Relaxed structures from a DFT study of Fe on Hf's site in HfO2 (P42/nmc)

They can include metastable forms and reference structures, such as a clean host or a free molecule. Learned potentials proposed many of the starting structures, and made any amorphous part.

A periodic cell (FeHf19O40, charge -2, atomic moments summing to 3.9 μB), relaxed in r2SCAN:
60
Lattice="3.5764 7.1528 -5.2019 3.5764 7.1528 5.2019 7.1528 -3.5764 -5.2019" pbc="T T T"
O 9.842 2.681 -8.1
O 8.07 4.477 -7.494
Hf 9.935 4.492 -6.536
Hf 6.327 4.454 -6.444
O 6.369 2.652 -5.532
O 9.738 2.706 -5.531
O 6.282 6.288 -5.508
O 9.785 6.284 -5.548
O 13.44 9.761 -5.491
O 8.115 0.864 -4.854
O 4.547 4.435 -4.901
O 7.987 4.495 -4.856
O 8.062 8.083 -4.935
O 11.521 8.056 -4.873
Hf 8.071 -0.953 -3.917
Hf 4.424 2.656 -3.894
Hf 8.049 2.679 -3.894
Hf 4.476 6.238 -3.899
Hf 11.607 6.248 -3.926
Hf 8.024 6.309 -3.915
Hf 8.042 9.849 -3.899
Hf 11.623 9.831 -3.877
O 6.252 6.021 -2.962
O 6.266 10.073 -2.963
O 6.287 -0.884 -2.924
O 2.644 2.623 -2.892
O 6.229 2.687 -2.918
O 9.868 2.681 -2.918
O 9.811 6.254 -2.924
O 9.829 9.839 -2.897
O 7.994 8.042 -2.368
O 4.525 8.052 -2.369
O 4.479 0.919 -2.314
O 4.396 4.421 -2.286
O 8.058 4.379 -2.252
O 11.603 8.046 -2.291
O 8.124 11.674 -2.285
O 8.04 0.995 -2.248
Hf 2.683 0.89 -1.342
Hf 6.265 0.96 -1.287
Hf 9.832 4.397 -1.288
Hf 6.217 4.535 -1.347
Hf 9.736 8.019 -1.335
Hf 6.304 11.553 -1.346
Hf 2.617 4.481 -1.241
Fe 6.259 8.044 -1.225
O 2.668 2.647 -0.306
O 6.241 2.75 -0.288
O 9.895 6.228 -0.346
O 6.288 6.241 -0.249
O 6.239 9.846 -0.248
O 0.886 0.851 0.265
O 4.401 4.5 0.3
O 8.157 4.455 0.329
O 4.288 8.043 0.317
O 8.236 8.046 0.319
Hf 4.519 6.278 1.306
Hf 8.065 6.262 1.276
O 6.299 6.321 2.307
O 4.464 8.027 2.886

A periodic cell (FeHf19O40, atomic moments summing to 3.9 μB), relaxed in r2SCAN:
60
Lattice="3.5764 7.1528 -5.2019 3.5764 7.1528 5.2019 7.1528 -3.5764 -5.2019" pbc="T T T"
O 9.845 2.781 -8.064
O 8.067 4.524 -7.478
Hf 10.028 4.476 -6.546
Hf 6.333 4.429 -6.436
O 6.263 6.286 -5.574
O 6.156 2.638 -5.473
O 9.941 2.722 -5.474
O 13.342 9.847 -5.47
O 9.832 6.2 -5.406
O 4.384 4.48 -4.968
O 8.137 0.941 -4.878
O 7.962 4.419 -4.879
O 8.089 8.038 -4.886
O 11.65 7.991 -4.866
Hf 8.135 -0.87 -3.916
Hf 4.456 2.703 -3.941
Hf 7.963 6.228 -3.915
Hf 4.448 6.253 -3.928
Hf 8.073 9.835 -3.93
Hf 11.625 9.833 -3.93
Hf 8.05 2.68 -3.809
Hf 11.501 6.259 -3.804
O 6.201 5.863 -3.054
O 6.321 10.228 -3.053
O 2.649 2.483 -3.034
O 9.878 2.591 -2.891
O 6.221 2.772 -2.892
O 9.828 9.735 -2.861
O 6.386 -0.986 -2.808
O 9.713 6.349 -2.809
O 4.579 0.848 -2.292
O 8.008 0.976 -2.264
O 4.323 4.35 -2.345
O 8.092 4.39 -2.267
O 7.803 8.032 -2.282
O 11.608 7.992 -2.276
O 4.72 8.06 -2.282
O 8.201 11.743 -2.346
Hf 2.686 0.892 -1.443
Hf 6.179 4.436 -1.417
Hf 6.345 11.656 -1.417
Hf 9.647 8.038 -1.345
Hf 6.299 0.854 -1.192
Hf 2.613 4.506 -1.235
Hf 9.801 4.507 -1.192
Fe 6.261 8.045 -0.972
O 6.13 6.313 -0.504
O 6.388 9.778 -0.503
O 2.682 2.651 -0.371
O 6.332 2.668 -0.267
O 9.843 6.313 -0.203
O 4.559 4.456 0.234
O 0.856 0.897 0.317
O 8.021 4.523 0.334
O 7.998 7.994 0.296
O 4.52 8.096 0.296
Hf 4.49 6.233 1.259
Hf 8.175 6.255 1.397
O 6.296 6.458 2.166
O 4.369 8.093 2.912

A periodic cell (FeHf19O40, charge +2, atomic moments summing to 1.9 μB), relaxed in r2SCAN:
60
Lattice="3.5764 7.1528 -5.2019 3.5764 7.1528 5.2019 7.1528 -3.5764 -5.2019" pbc="T T T"
O 9.942 2.838 -8.028
O 9.971 5.994 -7.989
O 8.002 4.387 -7.587
Hf 6.271 4.41 -6.561
Hf 9.807 4.465 -6.386
O 6.246 6.171 -5.575
O 9.828 2.603 -5.417
O 6.271 2.758 -5.418
O 9.731 6.335 -5.41
O 13.33 9.879 -5.419
O 7.941 0.912 -4.992
O 8.158 4.448 -4.991
O 11.778 7.942 -4.974
O 7.88 8.091 -4.79
Hf 8.107 -0.866 -3.957
Hf 4.456 6.112 -3.998
Hf 7.989 6.226 -3.957
Hf 8.064 9.978 -3.998
Hf 4.5 2.624 -3.856
Hf 8.047 2.68 -3.898
Hf 11.626 9.833 -3.905
Hf 11.477 6.273 -3.807
O 2.637 2.501 -3.02
O 6.213 5.889 -3.021
O 6.307 10.207 -3.025
O 9.82 2.574 -2.815
O 6.276 2.788 -2.816
O 9.701 6.519 -2.787
O 9.732 9.676 -2.827
O 7.969 0.909 -2.385
O 4.39 4.359 -2.394
O 8.128 4.454 -2.387
O 11.673 8.127 -2.385
O 8.132 11.732 -2.394
O 4.564 0.867 -2.235
O 7.677 8.004 -2.186
O 4.847 8.095 -2.187
Hf 6.264 4.439 -1.422
Hf 2.674 4.529 -1.359
Hf 6.257 11.652 -1.421
Hf 2.685 0.892 -1.308
Fe 6.261 8.045 -1.286
Hf 6.32 0.903 -1.239
Hf 9.776 4.458 -1.24
Hf 9.866 8.05 -1.183
O 2.703 2.766 -0.376
O 6.217 6.603 -0.422
O 6.315 9.489 -0.425
O 6.346 2.636 -0.218
O 9.945 6.178 -0.209
O 4.729 4.598 0.183
O 7.897 4.57 0.227
O 7.793 11.493 0.182
O 1.068 0.845 0.412
O 8.399 7.997 0.405
O 4.127 8.093 0.404
Hf 4.443 6.313 1.348
Hf 8.195 6.242 1.393
O 6.306 6.434 2.183
O 4.381 8.068 2.968

A periodic cell (FeHf19O40, charge -4), relaxed in r2SCAN:
60
Lattice="3.5764 7.1528 -5.2019 3.5764 7.1528 5.2019 7.1528 -3.5764 -5.2019" pbc="T T T"
O 9.81 2.491 -8.147
O 8.139 4.519 -7.49
Hf 9.94 4.508 -6.576
Hf 6.353 4.444 -6.415
O 6.488 2.588 -5.6
O 9.614 2.775 -5.598
O 9.651 6.276 -5.609
O 13.428 9.713 -5.513
O 6.302 6.326 -5.442
O 8.067 8.159 -5.052
O 4.639 4.395 -4.889
O 8.238 0.854 -4.787
O 7.864 4.512 -4.79
O 11.367 8.02 -4.837
Hf 8.057 -1.037 -3.986
Hf 8.034 6.401 -3.983
Hf 4.314 2.606 -3.858
Hf 8.047 2.683 -3.883
Hf 4.513 6.216 -3.865
Hf 11.689 6.189 -3.856
Hf 11.621 9.834 -3.934
Hf 7.998 9.876 -3.863
O 6.317 -0.67 -2.967
O 6.169 2.586 -2.964
O 9.926 2.785 -2.965
O 9.778 6.045 -2.966
O 6.303 6.051 -2.917
O 6.209 10.046 -2.915
O 9.857 10.027 -2.945
O 2.643 2.828 -2.697
O 4.34 8.009 -2.597
O 8.171 8.087 -2.592
O 4.421 0.892 -2.371
O 4.435 4.466 -2.265
O 11.531 8.006 -2.287
O 8.081 11.624 -2.263
O 8.084 1.167 -2.178
O 8.012 4.209 -2.18
Hf 6.216 4.56 -1.353
Hf 9.728 8.008 -1.377
Hf 2.682 0.894 -1.321
Hf 6.267 0.983 -1.331
Hf 9.828 4.383 -1.331
Hf 6.299 11.532 -1.349
Hf 2.586 4.497 -1.215
O 10.031 6.243 -0.41
O 6.256 2.806 -0.311
O 2.646 2.615 -0.238
O 6.329 6.138 -0.1
O 6.195 9.951 -0.1
Fe 6.262 8.045 0.033
O 0.882 0.781 0.146
O 4.302 8.047 0.172
O 8.223 8.045 0.176
O 4.307 4.544 0.312
O 8.316 4.497 0.368
Hf 4.626 6.335 1.34
Hf 7.982 6.326 1.349
O 6.294 6.114 2.505
O 4.521 8.053 2.828

A periodic cell (FeHf19O40, charge -4, atomic moments summing to 2.1 μB), relaxed in r2SCAN:
60
Lattice="3.5764 7.1528 -5.2019 3.5764 7.1528 5.2019 7.1528 -3.5764 -5.2019" pbc="T T T"
O 9.805 2.542 -8.141
O 8.143 4.548 -7.487
Hf 9.947 4.491 -6.583
Hf 6.362 4.453 -6.418
O 6.432 2.583 -5.591
O 9.588 2.765 -5.604
O 9.614 6.263 -5.635
O 6.341 6.334 -5.472
O 13.429 9.688 -5.514
O 8.065 8.171 -5.056
O 4.713 4.427 -4.918
O 8.192 0.848 -4.806
O 7.86 4.499 -4.789
O 11.224 8.037 -4.82
Hf 8.076 -1.052 -3.993
Hf 8.053 6.403 -4.001
Hf 4.305 2.626 -3.937
Hf 8.034 2.674 -3.893
Hf 4.512 6.203 -3.865
Hf 11.695 6.227 -3.881
Hf 11.629 9.809 -3.943
Hf 8.053 9.882 -3.878
O 6.331 -0.707 -2.976
O 6.146 2.639 -2.961
O 9.933 2.702 -2.972
O 9.783 6.038 -2.968
O 6.236 10.053 -2.956
O 6.325 6.049 -2.945
O 9.887 10.03 -2.94
O 2.66 2.819 -2.726
O 4.394 8.014 -2.555
O 8.186 8.091 -2.577
O 4.415 0.89 -2.399
O 4.407 4.52 -2.309
O 11.538 8 -2.302
O 8.134 11.633 -2.327
O 8.042 1.161 -2.2
O 8.048 4.177 -2.186
Hf 6.316 11.615 -1.483
Hf 6.214 4.514 -1.443
Hf 9.748 7.99 -1.363
Hf 2.692 0.894 -1.342
Hf 6.235 0.979 -1.33
Hf 9.858 4.377 -1.333
Hf 2.588 4.486 -1.222
O 10.048 6.222 -0.42
O 2.604 2.61 -0.27
O 6.212 2.826 -0.31
O 6.345 5.993 -0.109
Fe 6.241 8.12 -0.106
O 6.158 10.166 -0.125
O 0.877 0.761 0.155
O 4.257 8.041 0.228
O 8.219 7.98 0.23
O 4.234 4.526 0.286
O 8.399 4.46 0.379
Hf 8.031 6.23 1.348
Hf 4.642 6.292 1.302
O 6.314 6.143 2.462
O 4.535 8.024 2.81

A periodic cell (FeHf19O40, charge -3, atomic moments summing to 1 μB), relaxed in r2SCAN:
60
Lattice="3.5764 7.1528 -5.2019 3.5764 7.1528 5.2019 7.1528 -3.5764 -5.2019" pbc="T T T"
O 9.82 2.503 -8.14
O 8.174 4.53 -7.506
Hf 9.967 4.484 -6.568
Hf 6.378 4.462 -6.455
O 6.408 2.615 -5.583
O 9.648 2.747 -5.591
O 9.726 6.255 -5.592
O 6.289 6.32 -5.476
O 13.424 9.726 -5.519
O 8.065 8.112 -5.063
O 4.62 4.433 -4.931
O 8.176 0.85 -4.839
O 7.891 4.5 -4.83
O 11.346 8.041 -4.842
Hf 8.107 -1.011 -3.965
Hf 8.04 6.369 -3.975
Hf 4.37 2.688 -3.883
Hf 8.062 2.678 -3.897
Hf 4.516 6.247 -3.89
Hf 11.637 6.238 -3.894
Hf 8.062 9.838 -3.908
Hf 11.641 9.827 -3.94
O 6.333 -0.694 -2.961
O 6.193 2.627 -2.967
O 9.927 2.724 -2.968
O 6.303 6.032 -2.95
O 9.795 6.022 -2.964
O 6.268 10.062 -2.959
O 9.884 10.028 -2.94
O 2.641 2.791 -2.787
O 4.378 8.012 -2.578
O 8.204 8.076 -2.595
O 4.431 0.915 -2.403
O 4.436 4.439 -2.306
O 11.527 7.976 -2.3
O 8.126 11.683 -2.308
O 8.082 1.121 -2.207
O 8.039 4.218 -2.214
Hf 6.23 4.531 -1.38
Hf 9.739 8.023 -1.351
Hf 6.335 11.565 -1.393
Hf 2.705 0.89 -1.341
Hf 6.267 0.958 -1.345
Hf 9.851 4.392 -1.347
Hf 2.603 4.48 -1.251
O 9.902 6.243 -0.377
O 2.648 2.619 -0.282
O 6.212 2.78 -0.32
O 6.184 9.98 -0.155
O 6.326 6.126 -0.148
Fe 6.25 8.053 -0.143
O 0.869 0.823 0.146
O 4.361 8.02 0.217
O 8.14 8.063 0.215
O 4.313 4.514 0.276
O 8.271 4.46 0.337
Hf 4.618 6.248 1.333
Hf 8.082 6.261 1.297
O 6.35 6.157 2.418
O 4.545 8.018 2.805

A periodic cell (FeHf19O40, charge -3, atomic moments summing to 3 μB), relaxed in r2SCAN:
60
Lattice="3.5764 7.1528 -5.2019 3.5764 7.1528 5.2019 7.1528 -3.5764 -5.2019" pbc="T T T"
O 9.811 2.541 -8.118
O 8.136 4.545 -7.479
Hf 9.947 4.5 -6.516
Hf 6.361 4.46 -6.438
O 6.466 2.628 -5.578
O 9.641 2.732 -5.573
O 9.744 6.285 -5.559
O 6.329 6.316 -5.485
O 13.466 9.702 -5.497
O 8.079 8.133 -4.999
O 4.683 4.419 -4.897
O 8.151 0.845 -4.817
O 7.949 4.516 -4.815
O 11.345 8.066 -4.832
Hf 8.078 -1.014 -3.959
Hf 8.017 6.371 -3.956
Hf 4.354 2.654 -3.895
Hf 8.046 2.68 -3.89
Hf 4.467 6.217 -3.887
Hf 11.599 6.249 -3.91
Hf 11.623 9.83 -3.903
Hf 8.051 9.87 -3.889
O 6.186 2.662 -2.952
O 9.907 2.703 -2.95
O 6.33 -0.732 -2.928
O 6.273 6.054 -2.936
O 9.768 6.1 -2.926
O 6.246 10.041 -2.939
O 9.861 9.987 -2.92
O 2.617 2.681 -2.823
O 4.422 8.005 -2.488
O 8.103 8.092 -2.488
O 4.44 0.925 -2.357
O 4.386 4.422 -2.298
O 11.537 7.986 -2.281
O 8.13 11.674 -2.296
O 8.066 1.119 -2.198
O 8.031 4.251 -2.197
Hf 6.195 4.523 -1.397
Hf 6.321 11.564 -1.397
Hf 2.681 0.891 -1.339
Hf 6.258 0.974 -1.318
Hf 9.838 4.384 -1.316
Hf 9.728 8.01 -1.311
Hf 2.58 4.477 -1.236
Fe 6.27 8.041 -1.09
O 9.943 6.225 -0.357
O 2.621 2.621 -0.283
O 6.216 2.809 -0.297
O 6.336 6.074 -0.122
O 6.19 10.01 -0.124
O 0.872 0.8 0.201
O 4.268 4.515 0.302
O 4.279 8.037 0.286
O 8.25 8.05 0.29
O 8.338 4.444 0.376
Hf 4.583 6.28 1.307
Hf 8.069 6.258 1.296
O 6.32 6.261 2.38
O 4.501 8.017 2.842

A periodic cell (FeHf19O40, charge -3, atomic moments summing to 4.5 μB), relaxed in r2SCAN:
60
Lattice="3.5764 7.1528 -5.2019 3.5764 7.1528 5.2019 7.1528 -3.5764 -5.2019" pbc="T T T"
O 9.811 2.807 -8.118
O 7.941 4.439 -7.54
Hf 9.862 4.532 -6.646
Hf 6.252 4.46 -6.342
O 9.433 6.344 -5.815
O 6.325 2.578 -5.479
O 9.775 2.783 -5.481
O 6.383 6.33 -5.488
O 13.369 9.652 -5.447
O 11.272 4.707 -4.984
O 11.498 7.98 -4.956
O 8.055 8.236 -4.981
O 7.928 4.463 -4.855
O 8.175 0.894 -4.849
O 4.725 4.421 -4.656
Hf 7.99 -1.025 -4.068
Hf 4.489 2.433 -4.057
Hf 8.107 6.379 -4.069
Hf 8.05 2.678 -3.877
Hf 11.625 9.832 -3.91
Hf 11.858 6.284 -3.802
Hf 4.543 6.188 -3.718
Hf 7.976 9.902 -3.72
O 6.218 -1.132 -3.15
O 9.878 6.497 -3.148
O 6.418 6.102 -2.911
O 9.861 9.707 -2.913
O 6.101 9.992 -2.909
O 9.938 2.608 -2.84
O 6.161 2.76 -2.838
O 2.905 2.87 -2.744
O 4.472 0.791 -2.407
O 4.526 7.996 -2.379
O 7.997 8.098 -2.375
O 7.905 1.016 -2.308
O 8.195 4.357 -2.312
O 11.733 8.076 -2.334
O 4.497 4.852 -1.995
O 8.024 11.239 -1.996
Hf 2.684 0.892 -1.367
Hf 6.404 4.601 -1.354
Fe 6.262 8.046 -1.402
Hf 9.814 7.98 -1.44
Hf 6.118 11.49 -1.352
Hf 6.186 1.094 -1.237
Hf 9.913 4.267 -1.238
Hf 2.693 4.475 -1.139
O 10.242 6.168 -0.612
O 2.564 2.605 -0.283
O 6.305 2.863 -0.244
O 6.198 6.258 -0.156
O 6.325 9.834 -0.154
O 0.892 0.697 0.217
O 8.173 4.532 0.244
O 8.404 7.808 0.22
O 4.219 4.517 0.546
Hf 4.456 6.506 1.142
Hf 7.817 6.23 1.399
O 6.039 6.067 2.457
O 4.473 8.147 2.793

A periodic cell (FeHf19O40, charge -1, atomic moments summing to 4.8 μB), relaxed in r2SCAN:
60
Lattice="3.5764 7.1528 -5.2019 3.5764 7.1528 5.2019 7.1528 -3.5764 -5.2019" pbc="T T T"
O 9.855 2.753 -8.089
O 8.039 4.453 -7.52
Hf 6.305 4.458 -6.484
Hf 9.905 4.485 -6.503
O 6.319 2.698 -5.502
O 9.782 2.661 -5.503
O 6.27 6.252 -5.525
O 9.793 6.307 -5.517
O 13.408 9.804 -5.475
O 8.028 0.876 -4.902
O 4.432 4.432 -4.921
O 8.069 4.483 -4.903
O 11.643 8.038 -4.911
O 8.01 8.076 -4.892
Hf 8.058 -0.918 -3.911
Hf 4.471 2.657 -3.892
Hf 8.05 2.679 -3.911
Hf 4.473 6.215 -3.904
Hf 8.041 6.274 -3.911
Hf 11.597 6.256 -3.908
Hf 11.625 9.832 -3.883
Hf 8.048 9.874 -3.904
O 6.255 6.01 -2.976
O 6.266 10.083 -2.976
O 6.282 -0.997 -2.902
O 2.663 2.609 -2.926
O 9.845 2.62 -2.89
O 6.254 2.746 -2.89
O 9.817 6.366 -2.902
O 9.819 9.766 -2.885
O 4.502 0.906 -2.291
O 8.002 0.927 -2.291
O 4.408 4.443 -2.301
O 8.098 4.443 -2.293
O 7.929 8.038 -2.286
O 4.591 8.056 -2.288
O 11.637 8.068 -2.317
O 8.115 11.652 -2.301
Hf 2.685 0.891 -1.322
Hf 6.264 0.951 -1.27
Hf 9.835 4.407 -1.27
Hf 2.642 4.476 -1.28
Hf 6.253 4.538 -1.335
Fe 6.26 8.045 -1.296
Hf 9.769 8.027 -1.302
Hf 6.271 11.552 -1.335
O 2.676 2.683 -0.323
O 6.267 2.707 -0.273
O 9.882 6.205 -0.315
O 6.268 6.352 -0.326
O 6.254 9.737 -0.325
O 0.933 0.859 0.309
O 4.512 4.504 0.281
O 8.029 4.475 0.289
O 8.284 8.038 0.355
O 4.237 8.052 0.354
Hf 4.475 6.278 1.309
Hf 8.077 6.255 1.294
O 6.282 6.334 2.274
O 4.444 8.037 2.911

A periodic cell (FeHf19O40, charge +1, atomic moments summing to 2.9 μB), relaxed in r2SCAN:
60
Lattice="3.5764 7.1528 -5.2019 3.5764 7.1528 5.2019 7.1528 -3.5764 -5.2019" pbc="T T T"
O 9.88 2.822 -8.063
O 8.049 4.5 -7.494
Hf 10.019 4.477 -6.529
Hf 6.309 4.409 -6.447
O 6.268 6.265 -5.591
O 6.119 2.629 -5.465
O 9.977 2.731 -5.466
O 13.347 9.846 -5.464
O 9.848 6.187 -5.382
O 4.392 4.476 -5.016
O 8.105 0.962 -4.918
O 7.99 4.396 -4.918
O 11.654 7.997 -4.876
O 8.071 8.032 -4.831
Hf 4.45 6.215 -3.969
Hf 8.073 9.876 -3.97
Hf 8.148 -0.826 -3.933
Hf 4.443 2.711 -3.948
Hf 7.952 6.184 -3.935
Hf 11.626 9.834 -3.919
Hf 8.05 2.68 -3.802
Hf 11.492 6.291 -3.772
O 6.192 5.84 -3.08
O 6.331 10.251 -3.079
O 9.877 2.593 -2.893
O 6.223 2.769 -2.894
O 9.795 9.692 -2.86
O 6.419 -1.062 -2.803
O 9.679 6.425 -2.804
O 4.313 4.351 -2.393
O 8.211 11.742 -2.394
O 4.6 0.82 -2.277
O 7.995 0.955 -2.287
O 8.104 4.41 -2.29
O 11.626 8.014 -2.292
O 4.851 8.097 -2.153
O 7.671 7.997 -2.15
Hf 2.685 0.892 -1.444
Hf 6.177 4.436 -1.441
Hf 6.348 11.657 -1.442
Hf 9.659 8.037 -1.327
Hf 6.312 0.856 -1.17
Hf 2.637 4.526 -1.245
Hf 9.786 4.505 -1.171
Fe 6.261 8.046 -0.942
O 6.095 6.303 -0.518
O 6.423 9.788 -0.516
O 2.68 2.671 -0.387
O 6.327 2.668 -0.262
O 9.825 6.325 -0.179
O 4.551 4.461 0.186
O 8.016 4.518 0.324
O 7.884 7.969 0.304
O 4.632 8.122 0.302
O 0.874 0.904 0.371
Hf 4.504 6.226 1.252
Hf 8.183 6.224 1.429
O 6.297 6.467 2.165
O 6.226 9.628 2.167
O 4.346 8.121 2.927

A periodic cell (FeHf19O40, charge -4), relaxed in r2SCAN:
60
Lattice="3.5764 7.1528 -5.2019 3.5764 7.1528 5.2019 7.1528 -3.5764 -5.2019" pbc="T T T"
O 9.842 2.207 -8.351
O 8.217 4.439 -7.654
Hf 6.312 4.493 -6.518
Hf 9.842 4.74 -6.387
O 9.497 2.768 -5.795
O 13.708 9.747 -5.703
O 6.501 2.695 -5.625
O 6.049 6.244 -5.529
O 9.64 6.543 -5.335
O 8.008 4.644 -4.978
O 11.666 8.124 -5.015
O 8.004 0.811 -4.882
O 4.589 4.303 -4.879
O 7.607 8.037 -4.714
Hf 8.1 2.728 -4.054
Hf 4.483 6.25 -4.024
Hf 11.613 6.285 -4.026
Hf 7.978 9.845 -3.91
Hf 8.079 -0.969 -3.755
Hf 11.561 9.79 -3.798
Hf 4.368 2.609 -3.696
Hf 8.059 6.34 -3.719
O 9.907 3.01 -3.216
O 6.329 2.661 -2.956
O 9.772 10.224 -2.986
O 6.195 6.004 -2.912
O 9.92 6.005 -2.882
O 6.222 -0.677 -2.812
O 2.52 2.732 -2.737
O 6.282 9.811 -2.706
O 4.178 7.872 -2.542
O 8.267 1.172 -2.39
O 8.357 8.049 -2.419
O 11.417 8.091 -2.361
O 8.044 4.444 -2.336
O 8.02 11.806 -2.285
O 4.45 4.232 -2.178
O 4.49 1.207 -2.054
Hf 9.91 4.347 -1.46
Hf 6.472 0.98 -1.443
Hf 2.593 4.493 -1.321
Hf 6.269 4.477 -1.347
Fe 5.284 8.855 -1.282
Hf 2.698 0.944 -1.173
Hf 6.321 11.413 -1.163
Hf 9.791 7.961 -1.088
O 6.094 2.64 -0.262
O 9.779 6.097 -0.268
O 2.628 2.744 -0.164
O 6.335 6.029 -0.066
O 6.363 9.746 0.011
O 0.936 0.944 0.239
O 8.184 4.236 0.173
O 4.328 8.023 0.217
O 4.202 4.568 0.356
O 8.346 8.002 0.526
Hf 8.101 6.054 1.15
Hf 4.689 6.264 1.387
O 6.49 6.267 2.416
O 4.612 7.898 2.848

A periodic cell (FeHf19O40, charge +2, net moment 2 μB), relaxed in HSE06:
60
Lattice="3.5764 7.1528 -5.2019 3.5764 7.1528 5.2019 7.1528 -3.5764 -5.2019" pbc="T T T"
O 9.949 2.845 -8.011
O 9.977 5.994 -7.97
O 7.998 4.386 -7.605
Hf 6.269 4.402 -6.563
Hf 9.808 4.461 -6.381
O 6.24 6.164 -5.561
O 9.824 2.6 -5.395
O 6.276 2.761 -5.396
O 9.727 6.338 -5.391
O 13.329 9.882 -5.401
O 7.947 0.909 -5.01
O 8.151 4.451 -5.009
O 11.785 7.935 -4.994
O 7.879 8.093 -4.806
Hf 8.113 -0.865 -3.959
Hf 4.456 6.105 -4.004
Hf 7.985 6.226 -3.959
Hf 8.066 9.985 -4.005
Hf 4.503 2.618 -3.853
Hf 8.049 2.68 -3.901
Hf 11.625 9.833 -3.903
Hf 11.47 6.273 -3.801
O 2.636 2.502 -3.005
O 6.21 5.891 -3.011
O 6.311 10.204 -3.015
O 9.82 2.579 -2.794
O 6.276 2.782 -2.796
O 9.696 6.52 -2.766
O 9.725 9.67 -2.809
O 7.965 0.911 -2.406
O 4.387 4.356 -2.414
O 8.131 4.452 -2.408
O 11.678 8.128 -2.403
O 8.135 11.735 -2.414
O 4.569 0.864 -2.249
O 7.642 8.001 -2.18
O 4.88 8.095 -2.18
Hf 6.266 4.442 -1.426
Hf 2.677 4.536 -1.36
Hf 6.254 11.648 -1.426
Hf 2.685 0.892 -1.307
Fe 6.261 8.045 -1.293
Hf 6.324 0.9 -1.236
Hf 9.771 4.46 -1.238
Hf 9.866 8.053 -1.18
O 2.708 2.772 -0.361
O 6.216 6.647 -0.428
O 6.314 9.445 -0.431
O 6.347 2.633 -0.2
O 9.949 6.175 -0.19
O 4.731 4.605 0.163
O 7.891 4.578 0.207
O 7.792 11.486 0.162
O 1.068 0.844 0.396
O 8.403 7.994 0.398
O 4.123 8.097 0.397
Hf 8.201 6.241 1.4
Hf 4.439 6.32 1.35
O 6.306 6.435 2.198
O 4.377 8.072 2.954

A periodic cell (FeHf19O40, charge +1, net moment 3 μB), relaxed in HSE06:
60
Lattice="3.5764 7.1528 -5.2019 3.5764 7.1528 5.2019 7.1528 -3.5764 -5.2019" pbc="T T T"
O 9.885 2.826 -8.045
O 9.995 6.089 -7.987
O 8.045 4.497 -7.515
Hf 10.007 4.474 -6.525
Hf 6.309 4.409 -6.446
O 6.265 6.266 -5.573
O 6.12 2.628 -5.446
O 9.976 2.731 -5.447
O 9.848 6.184 -5.365
O 13.348 9.847 -5.447
O 4.392 4.476 -5.032
O 8.105 0.962 -4.936
O 7.991 4.396 -4.937
O 11.656 7.996 -4.895
O 8.072 8.033 -4.846
Hf 4.454 6.215 -3.972
Hf 8.07 9.874 -3.974
Hf 8.148 -0.826 -3.939
Hf 4.443 2.712 -3.945
Hf 7.951 6.184 -3.942
Hf 11.625 9.834 -3.921
Hf 8.05 2.68 -3.804
Hf 11.496 6.295 -3.774
O 6.196 5.845 -3.064
O 6.327 10.247 -3.063
O 2.65 2.48 -3.011
O 9.877 2.593 -2.873
O 6.223 2.77 -2.874
O 9.679 6.427 -2.786
O 9.789 9.691 -2.841
O 4.315 4.356 -2.411
O 8.209 11.735 -2.412
O 4.602 0.819 -2.3
O 7.99 0.953 -2.308
O 8.111 4.412 -2.311
O 11.631 8.017 -2.312
O 7.667 8 -2.163
O 4.856 8.093 -2.166
Hf 2.687 0.891 -1.442
Hf 6.182 4.442 -1.438
Hf 6.342 11.65 -1.438
Hf 9.671 8.039 -1.324
Hf 6.309 0.855 -1.166
Hf 2.64 4.527 -1.245
Hf 9.79 4.505 -1.168
Fe 6.261 8.046 -0.932
O 6.1 6.313 -0.499
O 6.418 9.777 -0.498
O 2.68 2.671 -0.37
O 6.326 2.669 -0.246
O 9.824 6.328 -0.162
O 4.552 4.46 0.171
O 8.014 4.519 0.304
O 7.882 7.968 0.279
O 4.635 8.123 0.278
O 0.873 0.904 0.355
Hf 4.502 6.226 1.252
Hf 8.178 6.22 1.428
O 6.293 6.461 2.188
O 4.346 8.122 2.904

A periodic cell (FeHf19O40, net moment 4 μB), relaxed in HSE06:
60
Lattice="3.5764 7.1528 -5.2019 3.5764 7.1528 5.2019 7.1528 -3.5764 -5.2019" pbc="T T T"
O 9.85 2.781 -8.047
O 8.064 4.52 -7.497
Hf 10.03 4.475 -6.546
Hf 6.331 4.426 -6.438
O 6.264 6.281 -5.56
O 6.162 2.638 -5.455
O 9.935 2.72 -5.455
O 9.832 6.202 -5.391
O 13.344 9.85 -5.45
O 4.388 4.479 -4.98
O 8.127 0.939 -4.898
O 7.971 4.422 -4.899
O 8.084 8.039 -4.905
O 11.656 7.991 -4.885
Hf 8.135 -0.871 -3.916
Hf 4.459 2.702 -3.937
Hf 7.964 6.231 -3.916
Hf 4.452 6.254 -3.927
Hf 8.069 9.835 -3.927
Hf 11.626 9.833 -3.931
Hf 8.05 2.68 -3.811
Hf 11.503 6.261 -3.803
O 2.65 2.49 -3.017
O 6.204 5.866 -3.046
O 6.317 10.226 -3.045
O 9.876 2.598 -2.874
O 6.223 2.766 -2.875
O 6.384 -0.986 -2.796
O 9.715 6.349 -2.797
O 9.824 9.736 -2.845
O 4.323 4.355 -2.36
O 8.2 11.738 -2.36
O 4.579 0.852 -2.31
O 8.004 0.977 -2.282
O 8.096 4.388 -2.284
O 7.786 8.035 -2.283
O 11.611 7.996 -2.295
O 4.738 8.057 -2.281
Hf 2.685 0.892 -1.442
Hf 6.183 4.439 -1.413
Hf 6.341 11.653 -1.413
Hf 9.645 8.038 -1.345
Hf 6.299 0.855 -1.196
Hf 2.614 4.509 -1.237
Hf 9.801 4.505 -1.195
Fe 6.261 8.045 -0.964
O 6.139 6.326 -0.492
O 6.378 9.765 -0.491
O 2.682 2.654 -0.357
O 6.33 2.663 -0.247
O 9.843 6.312 -0.189
O 4.555 4.457 0.222
O 0.861 0.897 0.299
O 8.015 4.524 0.315
O 7.982 7.992 0.276
O 4.535 8.098 0.277
Hf 4.488 6.235 1.264
Hf 8.173 6.253 1.398
O 6.296 6.451 2.183
O 4.368 8.089 2.895
